Relaxed structures from a DFT study of Si on S's site in CdS (P63mc)

They can include metastable forms and reference structures, such as a clean host or a free molecule. Learned potentials proposed many of the starting structures, and made any amorphous part.

A periodic cell (Cd24S23Si, charge -2), relaxed in r2SCAN+rVV10:
48
Lattice="8.2872 0 -6.7361 -4.1436 7.1769 -6.7361 4.1436 7.1769 6.7361" pbc="T T T"
Cd 4.163 4.872 -10.105
Cd 6.145 8.435 -10.055
S 4.148 4.785 -7.557
S 6.239 8.329 -7.469
S 1.991 8.361 -7.484
Cd 4.121 9.565 -6.828
Cd 6.243 5.935 -6.659
Cd -2.109 6.027 -6.739
Cd 2.062 5.969 -6.741
Cd -0.086 9.536 -6.66
Cd 8.279 9.59 -6.739
Cd 8.269 2.414 -6.631
S 4.092 2.379 -4.222
Si 8.285 2.399 -4.174
S -2.034 5.99 -4.218
S 2.135 5.974 -4.202
S 4.155 9.578 -4.244
S 8.289 9.646 -4.2
S 6.231 6.022 -4.136
S 0.054 9.556 -4.139
S 6.169 13.142 -4.141
Cd 4.2 4.742 -3.367
Cd 8.345 4.718 -3.353
Cd 0.029 4.817 -3.432
Cd 2.127 8.368 -3.386
Cd 6.227 8.416 -3.396
Cd 4.105 11.945 -3.388
Cd 6.28 1.261 -3.344
S 2.045 1.196 -0.907
S -0.023 4.801 -0.924
S 10.339 8.371 -0.904
S 4.106 4.755 -0.82
S 8.28 4.833 -0.761
S 2.059 8.367 -0.841
S 6.2 8.372 -0.845
S -0.039 11.986 -0.825
S 4.11 11.969 -0.839
Cd 2.015 5.952 -0.006
Cd 6.174 5.966 -0.004
Cd 8.307 9.548 -0.008
Cd 4.129 9.572 -0.034
Cd 10.338 6.037 0.071
S 6.17 5.963 2.535
S 2.086 6.072 2.514
S 4.152 9.6 2.49
Cd 2.073 8.439 3.328
Cd 6.198 8.362 3.322
Cd 4.077 4.779 3.361

A periodic cell (Cd24S23Si), relaxed in r2SCAN+rVV10:
48
Lattice="8.2872 0 -6.7361 -4.1436 7.1769 -6.7361 4.1436 7.1769 6.7361" pbc="T T T"
Cd 4.03 4.971 -10.151
S 4.119 4.768 -7.617
S 2.135 8.406 -7.615
S 6.224 8.329 -7.464
Cd 8.213 2.406 -6.769
Cd 2.066 6.012 -6.822
Cd 4.153 2.393 -6.746
Cd 6.201 5.917 -6.719
Cd 0.029 9.489 -6.7
Cd 6.231 13.155 -6.674
Cd 4.156 9.515 -6.591
Si 8.928 2.806 -4.412
S -2.114 5.992 -4.283
S 2.125 6.042 -4.28
S 4.218 2.388 -4.228
S 6.102 6.066 -4.181
S 0.223 9.369 -4.172
S 8.241 9.706 -4.227
S 6.224 13.563 -4.165
S 4.22 9.713 -4.067
Cd 0.021 4.883 -3.585
Cd 2.161 1.186 -3.397
Cd 6.579 1.768 -3.386
Cd 4.066 4.756 -3.372
Cd -0.12 11.727 -3.379
Cd 4.176 12.188 -3.425
Cd -1.988 8.344 -3.283
Cd 6.258 8.422 -3.318
Cd 10.398 8.978 -3.3
Cd 2.277 8.335 -3.211
Cd 7.613 4.512 -2.938
S -0.142 4.754 -1.079
S 2.084 1.228 -0.907
S 10.332 8.326 -0.93
S -0.045 11.935 -0.851
S 4.116 11.991 -0.875
S 4.1 4.724 -0.821
S 6.227 8.342 -0.795
S 2.085 8.2 -0.669
S 8.222 4.801 -0.544
Cd 4.135 9.584 -0.111
Cd 2.023 13.21 -0.087
Cd 1.909 5.725 -0.006
Cd 0.029 9.536 -0.035
Cd 6.078 5.988 0.115
S 1.616 4.881 2.433
S 4.259 9.601 2.432
S 6.036 5.955 2.629

A periodic cell (Cd24S23Si, atomic moments summing to 1 μB), relaxed in r2SCAN+rVV10:
48
Lattice="8.2872 0 -6.7361 -4.1436 7.1769 -6.7361 4.1436 7.1769 6.7361" pbc="T T T"
Cd 4.149 4.799 -10.115
S 6.214 8.356 -7.654
S 4.149 4.781 -7.578
S 2.089 8.364 -7.516
Cd 4.184 9.585 -6.763
Cd 8.26 9.554 -6.772
Cd 2.078 5.954 -6.729
Cd 6.22 5.982 -6.746
Cd 0.012 9.575 -6.726
S 4.124 2.432 -4.222
Si 8.294 2.433 -4.19
S -2.02 5.887 -4.225
S 2.066 5.988 -4.196
S 6.17 6.075 -4.215
S 0.039 9.575 -4.198
S 4.146 9.605 -4.222
S 8.285 9.589 -4.227
S 6.227 13.213 -4.179
Cd -2.038 8.297 -3.507
Cd 4.153 4.824 -3.369
Cd 2.11 8.377 -3.366
Cd 6.212 8.438 -3.357
Cd 4.149 11.987 -3.393
Cd 6.137 1.241 -3.295
Cd 0.044 4.732 -3.345
Cd 8.159 4.795 -3.299
S 2.158 1.135 -0.896
S 10.375 8.38 -0.866
S 4.164 11.94 -0.856
S -0.009 4.726 -0.812
S 4.118 4.783 -0.833
S 8.279 4.83 -0.764
S 2.064 8.352 -0.829
S 6.221 8.371 -0.826
S -0.018 11.96 -0.826
Cd 0.089 2.282 -0.045
Cd 2.036 5.96 0.019
Cd 6.174 5.981 0.015
Cd 10.366 6.012 0.019
Cd 4.138 9.556 -0.019
Cd 8.307 9.565 -0.024
Cd 2.086 13.11 -0.021
S 6.186 5.959 2.543
S 4.149 9.537 2.519
S 2.009 5.962 2.555
Cd 2.058 8.362 3.323
Cd 6.224 8.351 3.314
Cd 4.09 4.79 3.373

A periodic cell (Cd24S23Si, charge +2), relaxed in r2SCAN+rVV10:
48
Lattice="8.2872 0 -6.7361 -4.1436 7.1769 -6.7361 4.1436 7.1769 6.7361" pbc="T T T"
Si 4.427 9.144 -9.13
S 2.538 8.578 -7.879
S 4.259 4.84 -7.604
S 5.932 8.664 -7.497
Cd 2.267 6.153 -6.852
Cd 4.131 2.462 -6.776
Cd 6.226 6.128 -6.728
Cd 8.247 9.67 -6.729
Cd 4.238 10.135 -6.19
S -2.01 5.572 -4.478
S 2.19 6.044 -4.324
S -0.178 9.382 -4.303
S 4.078 2.461 -4.226
S 6.411 5.846 -4.21
S 8.192 9.452 -4.221
S 6.283 12.997 -4.216
Cd -2.331 7.941 -3.976
S 4.063 9.465 -3.865
Cd 0.178 4.777 -3.55
Cd 5.781 0.9 -3.481
Cd -0.127 11.808 -3.476
Cd 4.24 4.886 -3.4
Cd 10.262 8.23 -3.43
Cd 8.371 11.817 -3.365
Cd 6.213 8.193 -3.29
Cd 1.873 8.313 -3.268
Cd 4.152 11.928 -3.292
Cd 8.287 4.472 -3.052
S 0.001 5.009 -0.993
S 4.158 4.886 -0.86
S -0.034 11.976 -0.949
S 2.19 1.244 -0.845
Cd 0.068 2.555 -0.775
S 2.004 8.42 -0.752
S 6.164 8.495 -0.779
S 10.382 8.472 -0.849
S 4.302 12.104 -0.796
S 8.242 5.149 -0.559
Cd 2.076 13.116 -0.252
Cd 4.232 2.541 -0.053
Cd 10.488 6.111 -0.007
Cd 4.082 9.694 0.012
Cd 2.067 6.014 0.064
Cd 6.081 6.183 0.163
S 1.916 5.814 2.571
S 4.096 9.484 2.585
S 6.159 5.87 2.663
Cd 6.194 8.301 3.306

A periodic cell (Cd24S23Si, charge +2, atomic moments summing to 1 μB), relaxed in r2SCAN+rVV10:
48
Lattice="8.2872 0 -6.7361 -4.1436 7.1769 -6.7361 4.1436 7.1769 6.7361" pbc="T T T"
Cd 2.2 8.338 -9.934
Si 4.754 9.236 -9.581
S 5.852 8.542 -7.799
S 4.071 4.787 -7.582
S 2.002 8.368 -7.423
Cd 6.086 6.018 -6.798
Cd 8.121 9.623 -6.842
Cd 2.02 5.954 -6.683
Cd 4.097 2.434 -6.646
Cd 3.912 9.693 -6.442
S -2.066 5.74 -4.329
S 6.351 5.938 -4.271
Cd -1.658 8.138 -4.255
S 8.225 9.545 -4.313
S 0.229 9.674 -4.283
S 2.142 5.978 -4.169
S 6.25 13.215 -4.179
S 4.325 2.39 -4.119
S 4.231 9.552 -4.009
Cd 10.279 8.339 -3.485
Cd 0.088 4.748 -3.441
Cd 4.254 4.821 -3.401
Cd 8.234 11.894 -3.371
Cd 2.231 1.207 -3.315
Cd 2.151 8.335 -3.277
Cd 6.301 8.281 -3.282
Cd 4.205 11.984 -3.327
Cd 8.342 4.758 -3.196
S -0.094 4.888 -0.888
S 4.112 4.928 -0.874
S 10.221 8.376 -0.909
S -0.153 11.994 -0.885
S 1.939 8.413 -0.769
S 6.176 8.438 -0.766
S 4.135 11.924 -0.804
S 2.065 1.204 -0.69
Cd -0.093 2.422 -0.703
S 8.174 4.848 -0.675
Cd 1.997 13.028 -0.155
Cd 4.147 2.576 -0.099
Cd 2.001 6.001 -0.028
Cd 10.287 6.039 0.046
Cd 6.122 6.096 0.12
Cd 4.059 9.549 0.067
S 2.017 5.925 2.496
S 6.255 5.997 2.638
S 4.201 9.477 2.639
Cd 4.118 4.861 3.341

A periodic cell (Cd24S23Si, charge +4), relaxed in r2SCAN+rVV10:
48
Lattice="8.2872 0 -6.7361 -4.1436 7.1769 -6.7361 4.1436 7.1769 6.7361" pbc="T T T"
Cd 4.147 5.01 -10.173
Cd 1.059 7.901 -9.213
S 4.14 4.885 -7.641
S 6.255 8.379 -7.464
S 2.005 8.328 -7.079
Cd 6.177 12.906 -6.904
Cd -1.935 6.045 -6.799
Cd 4.168 9.541 -6.774
Cd 6.219 5.955 -6.732
Cd 8.312 9.589 -6.628
Cd 2.144 5.859 -6.456
Cd -0.074 9.682 -6.454
Si 6.653 1.44 -5.075
S 4.54 2.29 -4.418
S -2.034 6.082 -4.28
S 6.248 13.575 -4.309
S 6.213 6.007 -4.229
S 4.212 9.642 -4.243
S 8.26 9.706 -4.058
S 2.219 5.952 -3.983
S 0.081 9.681 -3.994
Cd 8.358 5.233 -3.367
Cd 6.184 8.386 -3.368
Cd 4.186 11.953 -3.398
Cd 4.294 4.665 -3.329
Cd 0.018 4.961 -3.325
Cd 2.206 8.41 -3.31
Cd 0.13 12.072 -3.214
Cd -1.692 8.23 -3.148
S 2.357 1.183 -1.087
Cd 0.212 2.376 -0.895
S 8.23 4.704 -0.942
S 4.283 12.039 -0.881
S 4.18 4.715 -0.837
S 0.027 4.819 -0.78
S 6.152 8.318 -0.817
S 2.093 8.423 -0.752
S 0.105 11.994 -0.7
S 10.415 8.335 -0.567
Cd 8.17 9.654 -0.44
Cd 2.162 5.997 -0.09
Cd 6.207 5.926 -0.013
Cd 4.153 9.66 -0.016
S 2.233 6.01 2.506
S 6.309 5.982 2.496
S 4.241 9.711 2.594
Cd 2.103 8.461 2.907
Cd 6.31 8.395 3.044

A periodic cell (Cd24S23Si, charge -1, atomic moments summing to 0.5 μB), relaxed in r2SCAN+rVV10:
48
Lattice="8.2872 0 -6.7361 -4.1436 7.1769 -6.7361 4.1436 7.1769 6.7361" pbc="T T T"
Cd 4.152 4.811 -10.122
Cd 6.05 8.242 -10.068
Cd 2.194 8.413 -9.911
S 4.148 4.781 -7.575
S 6.209 8.358 -7.51
S 2.03 8.38 -7.395
Cd 4.202 2.378 -6.745
Cd 2.079 5.949 -6.715
Cd 6.222 5.961 -6.696
Cd 4.151 9.611 -6.734
Cd -0.085 9.562 -6.65
S -2.033 5.895 -4.256
S 4.236 2.383 -4.206
Si 8.301 2.437 -4.244
S 2.113 5.985 -4.186
S 6.148 6.088 -4.171
S 4.11 9.621 -4.18
S 8.293 9.597 -4.212
S 6.215 13.206 -4.164
S -0.091 9.535 -4.125
Cd 0.049 4.755 -3.431
Cd 8.148 4.761 -3.353
Cd 2.034 8.397 -3.391
Cd 6.201 8.464 -3.359
Cd 4.14 12.014 -3.383
Cd 4.167 4.76 -3.348
S 2.097 1.191 -0.949
S -0.026 4.823 -0.924
S 10.398 8.398 -0.897
S 4.108 4.769 -0.805
S 8.283 4.843 -0.779
S 2.061 8.372 -0.843
S 6.233 8.388 -0.818
S -0.03 11.98 -0.833
S 4.138 11.976 -0.841
Cd 0.068 2.428 0.013
Cd 2.014 5.968 0.004
Cd 6.178 5.979 0.005
Cd 10.357 6.049 0.027
Cd -0.007 9.582 -0.018
Cd 4.133 9.576 -0.044
Cd 2.049 13.197 -0.047
S 2.007 5.991 2.534
S 6.167 5.961 2.539
S 4.179 9.542 2.487
Cd 2.086 8.375 3.317
Cd 6.287 8.377 3.271
Cd 4.065 4.778 3.358

A periodic cell (Cd24S23Si, charge +1, atomic moments summing to 0.5 μB), relaxed in r2SCAN+rVV10:
48
Lattice="8.2872 0 -6.7361 -4.1436 7.1769 -6.7361 4.1436 7.1769 6.7361" pbc="T T T"
Cd 3.99 4.94 -10.146
S 4.107 4.785 -7.617
S 2.167 8.398 -7.634
S 6.191 8.374 -7.592
Cd 2.055 6.013 -6.795
Cd 4.143 2.43 -6.721
Cd 6.158 5.98 -6.747
Cd 0.087 9.525 -6.744
Cd 6.207 13.161 -6.709
Cd 4.154 9.546 -6.595
Si 8.982 2.878 -4.408
S -2.124 5.931 -4.272
S 2.066 6.055 -4.253
S 4.219 2.427 -4.205
S 6.075 6.101 -4.212
S 0.238 9.417 -4.211
S 8.226 9.684 -4.235
S 6.221 13.552 -4.196
S 4.216 9.717 -4.082
Cd 0.016 4.84 -3.498
Cd 2.169 1.192 -3.416
Cd 6.542 1.708 -3.397
Cd 4.041 4.804 -3.382
Cd -1.852 8.253 -3.383
Cd -0.068 11.764 -3.367
Cd 4.188 12.183 -3.414
Cd 6.241 8.437 -3.284
Cd 2.28 8.351 -3.206
Cd 10.359 8.975 -3.25
Cd 7.546 4.522 -2.984
S -0.132 4.748 -0.966
S 2.176 1.161 -0.904
S 4.136 11.971 -0.873
S 4.118 4.748 -0.831
S 6.234 8.363 -0.772
S 10.365 8.379 -0.849
S -0.058 11.94 -0.848
S 2.074 8.231 -0.669
S 8.214 4.804 -0.609
Cd 0.085 2.342 -0.177
Cd 4.136 9.581 -0.07
Cd 2.04 13.133 -0.076
Cd 1.96 5.771 -0.012
Cd -0.004 9.536 -0.044
Cd 6.103 6.004 0.108
S 1.627 4.901 2.463
S 4.232 9.582 2.482
S 6.067 5.965 2.618

A periodic cell (Cd24S23Si, charge +1, atomic moments summing to 1.4 μB), relaxed in r2SCAN+rVV10:
48
Lattice="8.2872 0 -6.7361 -4.1436 7.1769 -6.7361 4.1436 7.1769 6.7361" pbc="T T T"
Cd 1.963 8.306 -10.059
S 4.132 4.771 -7.572
S 2.067 8.355 -7.55
S 6.213 8.365 -7.554
Cd 2.065 5.95 -6.73
Cd 6.19 5.96 -6.744
Cd 4.138 9.563 -6.741
Cd 6.218 13.147 -6.745
S 4.137 2.404 -4.211
Si 8.293 2.39 -4.21
S -2.071 5.965 -4.211
S 2.076 5.986 -4.2
S 6.202 5.995 -4.213
S 0.025 9.589 -4.212
S 4.146 9.577 -4.215
S 8.283 9.571 -4.205
S 6.217 13.142 -4.212
Cd 0.015 4.774 -3.396
Cd 4.141 4.793 -3.361
Cd 2.095 8.373 -3.368
Cd 6.21 8.391 -3.365
Cd 0.018 11.971 -3.355
Cd 4.136 11.952 -3.366
Cd 8.289 11.955 -3.365
Cd 8.299 4.946 -3.327
Cd -1.935 8.306 -3.323
S 10.336 8.358 -0.851
S 2.088 1.177 -0.843
S -0.01 4.797 -0.848
S 4.134 4.778 -0.836
S 8.277 4.783 -0.824
S 2.063 8.373 -0.839
S 6.209 8.36 -0.838
S 4.141 11.949 -0.836
S -0.006 11.956 -0.831
Cd -0.004 2.383 -0.163
Cd 4.141 2.397 -0.009
Cd 2.07 5.984 -0.029
Cd 6.19 5.977 -0.001
Cd 0.006 9.571 0.001
Cd 4.141 9.557 -0.014
Cd 8.271 9.561 -0.011
Cd 2.073 13.134 -0.015
S 2.104 5.989 2.513
S 6.223 5.977 2.53
S 4.152 9.562 2.526
Cd 2.069 8.389 3.338
Cd 6.214 8.361 3.35

A periodic cell (Cd24S23Si, charge +3, atomic moments summing to 0.5 μB), relaxed in r2SCAN+rVV10:
48
Lattice="8.2872 0 -6.7361 -4.1436 7.1769 -6.7361 4.1436 7.1769 6.7361" pbc="T T T"
Cd 1.645 8.127 -9.929
S 4.135 4.759 -7.564
S 2.087 8.374 -7.515
S 6.202 8.351 -7.402
Cd 2.07 5.936 -6.78
Cd 6.188 5.901 -6.701
Cd 4.131 9.609 -6.748
Cd 8.28 9.597 -6.683
S 4.13 2.405 -4.251
S -2.164 5.904 -4.292
S 2.012 5.952 -4.252
S -0.533 9.74 -4.313
S 6.169 5.929 -4.19
S 8.297 9.501 -4.169
S 4.159 9.578 -4.229
S 6.231 13.125 -4.209
Cd -0.057 4.712 -3.523
Cd 4.08 4.761 -3.379
Cd 6.207 8.336 -3.376
Cd 4.142 11.942 -3.372
Cd 2.356 8.193 -3.315
Cd 8.242 11.897 -3.33
Cd 0.106 12.083 -3.254
Cd 8.093 4.892 -3.086
Cd 10.396 8.743 -3.114
Cd -1.825 7.951 -3.037
S 2.072 1.145 -0.955
S -0.082 4.831 -1.002
S 4.107 4.787 -0.859
S 2.019 8.437 -0.881
S 6.233 8.359 -0.86
S 4.136 11.965 -0.859
S -0.036 11.952 -0.8
S 8.288 4.848 -0.666
S 10.525 8.476 -0.658
Cd 1.996 6.017 -0.26
Cd 4.104 2.374 -0.172
Cd 4.157 9.568 -0.116
Cd 2.068 13.152 -0.085
Cd 0.217 2.541 0.037
Cd 6.126 6.007 -0.003
Cd 10.399 6.057 0.009
Cd 8.298 9.542 -0.048
Si 1.598 3.435 2.141
S 1.984 5.604 2.336
S 4.118 9.495 2.418
S 6.236 5.963 2.507
Cd 6.187 8.371 3.265

A periodic cell (Cd24S23Si, charge +4), relaxed in r2SCAN+rVV10:
48
Lattice="8.2872 0 -6.7361 -4.1436 7.1769 -6.7361 4.1436 7.1769 6.7361" pbc="T T T"
Si 4.176 6.854 -12.258
Cd 1.579 8.208 -9.93
S 6.315 8.437 -7.616
S 4.172 4.936 -7.477
S 1.991 8.37 -7.532
Cd -1.589 6.126 -7.102
Cd 4.154 9.421 -6.856
Cd 4.04 2.52 -6.788
Cd 6.301 6.046 -6.738
Cd 8.278 9.802 -6.717
Cd 2.081 6.018 -6.623
S -2.283 6.078 -4.435
S 6.476 13.281 -4.39
S 4.171 2.57 -4.272
S 4.159 9.559 -4.345
S 6.088 6.081 -4.24
S 8.215 9.598 -4.229
S 1.919 6.098 -4.125
S 0.074 9.811 -4.122
Cd 2.09 1.366 -3.493
Cd 4.09 11.857 -3.502
Cd 4.048 4.924 -3.322
Cd 8.177 5.331 -3.255
Cd -1.559 8.199 -3.283
Cd 6.158 8.438 -3.329
Cd 2.123 8.495 -3.322
Cd 0.172 4.641 -3.152
Cd 8.301 11.792 -3.147
S 10.164 8.437 -0.97
S 4.387 11.855 -1.008
S 2.257 1.333 -0.947
S 8.032 4.647 -0.878
S 4.047 4.918 -0.82
S 1.949 8.448 -0.808
S 6.191 8.392 -0.825
S -0.038 4.599 -0.663
S 0.003 12.409 -0.489
Cd 9.899 6.075 -0.263
Cd -0.029 2.089 -0.172
Cd 1.959 6.037 0.002
Cd 4.086 9.513 -0.042
Cd 4.204 2.604 0.078
Cd 6.088 6.047 0.058
S 4.093 9.62 2.484
S 2.072 5.982 2.559
S 6.286 6.093 2.594
Cd 2.027 8.425 3.234
Cd 4.189 5.018 3.497

A periodic cell (Cd24S23Si, charge +4), relaxed in r2SCAN+rVV10:
48
Lattice="8.2872 0 -6.7361 -4.1436 7.1769 -6.7361 4.1436 7.1769 6.7361" pbc="T T T"
Si 4.568 7.073 -12.615
Cd 4.167 4.77 -10.001
Cd 1.562 8.169 -9.943
S 4.264 4.833 -7.538
S 1.943 8.375 -7.53
S 6.264 8.468 -7.547
Cd 4.082 9.464 -6.804
Cd 4.07 2.453 -6.745
Cd 2.246 6.03 -6.665
Cd 6.255 6.075 -6.683
Cd -0.055 9.627 -6.597
Cd 8.292 9.707 -6.64
S -2.133 6.055 -4.469
S 4.165 9.539 -4.301
S 6.315 13.201 -4.253
S 4.068 2.505 -4.202
S 6.141 6.018 -4.192
S 2.096 6.13 -4.173
S 8.208 9.627 -4.153
S 0.045 9.743 -4.086
Cd 0.123 4.825 -3.503
Cd 4.276 11.872 -3.495
Cd 10.251 8.385 -3.447
Cd 4.102 4.858 -3.268
Cd 6.154 8.401 -3.3
Cd 2.133 8.504 -3.296
Cd 8.258 5.332 -3.212
Cd -1.549 8.139 -3.176
S 0 4.962 -0.957
S 4.604 11.712 -0.962
S 10.246 8.367 -0.882
Cd -0.128 2.54 -0.791
S 8.15 4.687 -0.839
S 4.076 4.777 -0.765
S 6.253 8.264 -0.782
S 2.028 8.499 -0.775
S 2.006 1.082 -0.7
S 0.095 12.318 -0.555
Cd 2.633 12.901 -0.412
Cd 10.034 6.012 -0.012
Cd 2.077 6.084 -0.022
Cd 6.127 5.923 0.134
Cd 4.201 9.412 0.082
S 2.113 5.98 2.527
S 4.099 9.585 2.635
S 6.302 5.972 2.678
Cd 6.205 8.385 3.326
Cd 4.169 4.947 3.53

A periodic cell (Cd24S23Si, charge +3, atomic moments summing to 0.5 μB), relaxed in r2SCAN+rVV10:
48
Lattice="8.2872 0 -6.7361 -4.1436 7.1769 -6.7361 4.1436 7.1769 6.7361" pbc="T T T"
Cd 4.218 4.768 -10.127
Cd 2.21 8.204 -9.84
S 4.127 4.765 -7.606
S 6.191 8.379 -7.502
S 1.997 8.358 -7.421
Cd 6.219 5.947 -6.889
Cd 7.996 2.473 -6.79
Cd -2.074 6.03 -6.776
Cd 4.094 9.556 -6.772
Cd 2.063 5.912 -6.74
Cd 6.275 13.171 -6.708
Si 6.489 3.184 -4.643
S 4.396 2.47 -4.401
S 6.328 5.36 -4.31
S 4.144 9.646 -4.256
S 8.373 9.555 -4.261
S -2.046 5.991 -4.242
S 2.083 6.058 -4.227
S 0.038 9.647 -4.206
S 6.308 13.182 -4.197
Cd 0.043 4.788 -3.451
Cd 2.122 8.438 -3.38
Cd 4.202 12.028 -3.371
Cd 3.955 4.795 -3.264
Cd 6.241 8.771 -3.337
Cd 0.14 12.01 -3.341
Cd -1.595 8.152 -3.172
Cd 8.568 5.263 -3.107
S 10.264 8.273 -1.015
S 0.029 4.813 -0.926
S 6.124 8.301 -0.918
S 2.046 8.386 -0.869
S 4.122 11.998 -0.861
S 4.157 4.753 -0.813
S 0.016 11.99 -0.841
S 1.886 1.298 -0.704
S 8.316 4.785 -0.743
Cd 8.206 9.504 -0.255
Cd 2.081 6 -0.104
Cd 0.013 9.614 -0.051
Cd 4.101 9.602 -0.096
Cd 4.03 2.388 0.014
Cd 6.205 5.953 -0.008
S 2.243 5.988 2.421
S 4.267 9.611 2.433
S 6.313 6.059 2.509
Cd 2.206 8.396 3.213
Cd 6.032 8.282 3.549

A periodic cell (Cd24S23Si, charge +3, atomic moments summing to 0.4 μB), relaxed in r2SCAN+rVV10:
48
Lattice="8.2872 0 -6.7361 -4.1436 7.1769 -6.7361 4.1436 7.1769 6.7361" pbc="T T T"
Si 4.211 7.687 -11.305
S 4.155 4.825 -7.526
S 2.06 8.379 -7.435
S 6.267 8.359 -7.436
Cd 4.166 9.578 -6.808
Cd 8.311 2.137 -6.69
Cd 6.255 5.935 -6.727
Cd 2.089 5.963 -6.689
S -2.355 6.284 -4.375
S 6.615 13.494 -4.353
S 4.165 2.533 -4.294
S 4.189 9.622 -4.282
S 2.005 6.044 -4.173
S 6.177 6.046 -4.216
S 8.3 9.581 -4.227
S 0.076 9.693 -4.235
Cd 2.079 1.314 -3.516
Cd 4.118 4.887 -3.353
Cd 2.132 8.44 -3.392
Cd 6.215 8.443 -3.377
Cd 3.887 11.864 -3.332
Cd 8.297 5.335 -3.223
Cd 8.332 11.829 -3.242
Cd 5.815 1.219 -3.088
Cd 0.309 4.6 -3.107
Cd -1.654 8.414 -3.099
S 2.156 1.251 -0.993
S 10.318 8.406 -0.95
S 2.043 8.369 -0.875
S 6.212 8.397 -0.866
S 0.034 11.993 -0.86
S 4.212 11.975 -0.884
S 4.125 4.82 -0.85
S 8.272 4.793 -0.818
S -0.001 4.607 -0.65
Cd 10.366 6.017 -0.2
Cd 2.141 13.215 -0.239
Cd 6.176 6.019 -0.059
Cd 4.12 9.56 -0.106
Cd 8.281 9.574 -0.086
Cd 4.111 2.464 -0.011
Cd 2.047 5.991 -0.048
Cd 0.061 9.634 0.006
S 4.128 9.654 2.425
S 2.124 6.015 2.482
S 6.248 6.088 2.466
Cd 2.122 8.426 3.274
Cd 4.194 4.891 3.362

A periodic cell (Cd24S23Si, charge +2), relaxed in r2SCAN+rVV10:
48
Lattice="8.2872 0 -6.7361 -4.1436 7.1769 -6.7361 4.1436 7.1769 6.7361" pbc="T T T"
Cd 1.96 8.113 -9.746
S 4.14 4.729 -7.606
S 6.111 8.529 -7.647
S 2.038 8.371 -7.34
Cd 6.174 6.089 -7.008
Cd -2.09 6.053 -6.793
Cd 7.971 2.738 -6.739
Cd 2.097 5.89 -6.744
Cd 6.352 13.252 -6.687
Cd 4.094 9.6 -6.541
Si 6.848 3.596 -4.588
S 6.252 5.796 -4.461
S 4.824 2.652 -4.317
S -2.131 5.943 -4.267
S 8.291 9.489 -4.278
S 2.067 5.957 -4.239
S 0.09 9.6 -4.215
S 6.282 13.149 -4.16
S 4.245 9.451 -4.048
Cd -0.017 4.702 -3.574
Cd 8.299 11.839 -3.377
Cd 4.203 11.893 -3.363
Cd 4.097 4.948 -3.264
Cd -1.647 8.136 -3.293
Cd 6.355 8.248 -3.328
Cd 2.109 8.318 -3.33
Cd 8.464 4.306 -2.814
S 0.006 5.009 -1.099
S 10.401 8.327 -1.018
S 4.15 4.818 -0.782
S 2.061 8.326 -0.808
S 6.245 8.352 -0.818
S 0.023 11.963 -0.835
S 4.118 12.003 -0.835
S 1.848 1.368 -0.61
S 8.334 4.857 -0.426
Cd 8.371 9.49 -0.128
Cd 0 9.566 -0.064
Cd 4.136 9.575 -0.135
Cd 4.052 2.426 -0.008
Cd 2.024 5.942 0.065
Cd 6.165 6.029 0.116
S 4.114 9.483 2.416
S 1.928 5.738 2.595
S 6.266 6.006 2.647
Cd 2.031 8.195 3.195
Cd 4.134 4.804 3.379
Cd 5.777 8.196 3.692

A periodic cell (Cd24S23Si, charge +2, atomic moments summing to 1 μB), relaxed in r2SCAN+rVV10:
48
Lattice="8.2872 0 -6.7361 -4.1436 7.1769 -6.7361 4.1436 7.1769 6.7361" pbc="T T T"
Cd 5.99 8.323 -10.211
Cd 2.829 8.205 -10.008
S 6.133 8.485 -7.673
S 4.123 4.723 -7.6
S 2.108 8.37 -7.587
Cd 6.17 6.067 -7.039
Cd 2.084 5.968 -6.788
Cd 0.018 9.535 -6.793
Cd 6.301 13.139 -6.66
Cd 8.133 2.51 -6.594
Cd 4.104 9.519 -6.569
Si 6.766 3.695 -4.549
S 6.203 5.895 -4.409
S 2.04 5.991 -4.255
S 8.258 9.428 -4.259
S 4.915 2.618 -4.215
S -2.126 5.905 -4.176
S -0.162 9.48 -4.25
S 4.1 9.523 -4.064
S 6.264 13.136 -4.149
Cd 0.005 4.761 -3.434
Cd 1.94 8.363 -3.355
Cd 0.039 11.831 -3.378
Cd 8.27 11.794 -3.402
Cd 4.04 4.941 -3.272
Cd 6.208 8.406 -3.279
Cd 4.192 11.959 -3.308
Cd 8.558 4.77 -3.004
S -0.001 4.823 -0.911
S 10.406 8.302 -0.875
S 0.011 11.927 -0.852
S 4.139 4.776 -0.796
S 2.063 8.334 -0.831
S 6.258 8.363 -0.764
S 4.126 11.972 -0.791
S 1.942 1.251 -0.621
S 8.292 4.777 -0.58
Cd -0.014 9.531 -0.063
Cd 4.13 9.558 -0.068
Cd 2.039 5.958 0.008
Cd 8.373 9.524 -0.031
Cd 2.046 13.124 0.039
Cd 6.168 5.996 0.068
S 2.113 5.904 2.549
S 4.151 9.543 2.487
S 6.24 5.95 2.598
Cd 2.07 8.334 3.324
Cd 5.753 8.109 3.69

A periodic cell (Cd24S23Si, charge -1, atomic moments summing to 0.5 μB), relaxed in r2SCAN+rVV10:
48
Lattice="8.2872 0 -6.7361 -4.1436 7.1769 -6.7361 4.1436 7.1769 6.7361" pbc="T T T"
Cd 4.178 4.883 -10.1
S 4.151 4.801 -7.561
S 6.246 8.325 -7.566
S 2.048 8.367 -7.635
Cd 2.06 5.995 -6.767
Cd 4.144 9.531 -6.822
Cd 8.181 2.211 -6.663
Cd 6.261 5.947 -6.704
Cd -2.066 5.976 -6.728
Cd -0.009 9.55 -6.747
Cd 8.266 9.576 -6.749
Cd 6.215 13.166 -6.683
S 4.165 9.588 -4.254
S 4.02 2.447 -4.244
Si 8.357 2.427 -4.16
S -2.003 5.991 -4.199
S 2.076 5.995 -4.22
S 6.237 6.037 -4.172
S 0.137 9.596 -4.218
S 8.285 9.659 -4.212
S 6.208 13.208 -4.158
Cd 6.168 1.345 -3.505
Cd 4.171 4.827 -3.394
Cd 2.15 8.37 -3.357
Cd 6.231 8.43 -3.398
Cd -1.996 8.458 -3.432
Cd 4.141 11.966 -3.411
Cd 0.03 4.778 -3.346
Cd 8.257 4.74 -3.228
S 2.064 1.177 -0.854
S 10.257 8.322 -0.926
S 6.17 8.372 -0.857
S 4.136 11.949 -0.861
S -0.016 4.671 -0.821
S 4.109 4.776 -0.849
S 2.048 8.334 -0.821
S -0.014 11.975 -0.83
S 8.258 4.816 -0.695
Cd 2.011 5.921 0.014
Cd 6.149 5.993 0.018
Cd 4.107 9.566 -0.015
Cd 8.246 9.57 -0.037
S 2.034 5.992 2.54
S 6.189 5.986 2.549
S 4.129 9.579 2.512
Cd 2.041 8.389 3.288
Cd 4.099 4.795 3.359
Cd 6.171 8.364 3.37
